Computed properties of TlScTeSe (P4/mmm)

This crystal was derived from TlBiSSe (P4/mmm; itself made from TlBiSe2 by substitution) by replacing S by Te, then replacing Bi by Sc.

We optimised the atoms and lattice with plane-wave PBE in GPAW, keeping the symmetry. For comparison we relaxed it with the machine-learned potential PET-OMAD-S and LDA (VASP).

Computing times, on virtual CPUs of a shared server
Method | k-points | One run
PBE (GPAW) | 8×8×6 | 1.8 min on 2 CPUs
LDA (VASP) | 8×8×6 | not given
r2SCAN (VASP) | 8×8×6 | not given
HSEsol (VASP) | 4×4×3 | not given
PET-OMAD-S | n/a | under 1 s on 1 CPU
One run is the wall time to compute the 4-atom cell from scratch, at fixed geometry with those k-points, plus any analysis of its bands, orbitals and charges, which differs between methods.

A machine-learned potential finds that this structure, once disturbed, distorts and gains at least 245 meV per atom. The density of states is a broadened average over interpolated bands, and can be 20% or more from the value at the Fermi level itself. The Fermi velocity is from interpolated bands, which at times puts it 10 to 20% too low.

The crystal is tetragonal (P4/mmm). Its primitive cell in JSON:
{"lattice_angstrom": [[4.2978, 0.0, 0.0], [0.0, 4.2978, 0.0], [0.0, 0.0, 6.0389]], "species": ["Te", "Se", "Tl", "Sc"], "fractional": [[0.5, 0.5, 0.0], [0.0, 0.0, 0.5], [0.0, 0.0, 0.0], [0.5, 0.5, 0.5]]}

Property | PBE | PET-OMAD-S | LDA
Formation energy (eV/atom) | −0.703 | −0.740 | −0.728
Volume per atom (Å³) | 27.89 | 26.32 | 25.76
Bulk modulus (GPa) | 47 | 55 | n/a
Density of states at E_F (states/eV per atom) | 0.58 | n/a | 0.59
Shear modulus (GPa) | 18 | 22 | n/a
Debye temperature from elasticity (K) | 180 | 195 | n/a
Mean Fermi velocity (10⁵ m/s) | 4.0 | n/a | 4.7

It has no band gap in PBE, and the states at the Fermi level are mainly Sc d.

At 0 K, PET-OMAD-S finds it unstable, with imaginary vibration in a supercell of 32 atoms (down to 52i cm⁻¹).